Relaxed structures: TiTa2Se4

In TiTa2Se4, every Ti atom was replaced by Ge, Mo or Hf. Each began in the structure of TiTa2Se4, and the atoms and the lattice relaxed within its symmetry.

TiTa2Se4 (C2/m), spin-polarized, relaxed in PBEsol (VASP):
{"group": "C2/m", "cell": {"a": 13.799, "b": 3.392, "c": 6.276, "beta": 114.45}, "sites": [["Se", "4i", 0.1002, 0, 0.4444], ["Se", "4i", 0.1383, 0.5, 0.9718], ["Ta", "4i", 0.244, 0.5, 0.6796], ["Ti", "2a", 0, 0, 0]]}

GeTa2Se4 (C2/m), unstable to distortion according to a learned potential, relaxed in PBEsol (VASP):
{"group": "C2/m", "cell": {"a": 14.597, "b": 3.433, "c": 6.222, "beta": 110.53}, "sites": [["Ge", "2a", 0, 0, 0], ["Se", "4i", 0.1118, 0, 0.4674], ["Se", "4i", 0.1505, 0.5, 0.994], ["Ta", "4i", 0.2445, 0.5, 0.6839]]}

MoTa2Se4 (C2/m), unstable to distortion according to a learned potential, relaxed in PBEsol (VASP):
{"group": "C2/m", "cell": {"a": 13.692, "b": 3.317, "c": 6.307, "beta": 114.56}, "sites": [["Mo", "2a", 0, 0, 0], ["Se", "4i", 0.0966, 0, 0.4402], ["Se", "4i", 0.1383, 0.5, 0.9686], ["Ta", "4i", 0.2447, 0.5, 0.6787]]}

HfTa2Se4 (C2/m), held on the lattice of TiTa2Se4, relaxed in r2SCAN (VASP):
{"group": "C2/m", "cell": {"a": 14.05, "b": 3.47, "c": 6.318, "beta": 114.66}, "sites": [["Hf", "2a", 0, 0, 0], ["Se", "4i", 0.1029, 0, 0.455], ["Se", "4i", 0.1401, 0.5, 0.9722], ["Ta", "4i", 0.2443, 0.5, 0.6714]]}

HfTa2Se4 (C2/m), held on the lattice of TiTa2Se4, relaxed in PBEsol (VASP):
{"group": "C2/m", "cell": {"a": 13.799, "b": 3.391, "c": 6.276, "beta": 114.45}, "sites": [["Hf", "2a", 0, 0, 0], ["Se", "4i", 0.101, 0, 0.4548], ["Se", "4i", 0.1414, 0.5, 0.9673], ["Ta", "4i", 0.2451, 0.5, 0.6765]]}
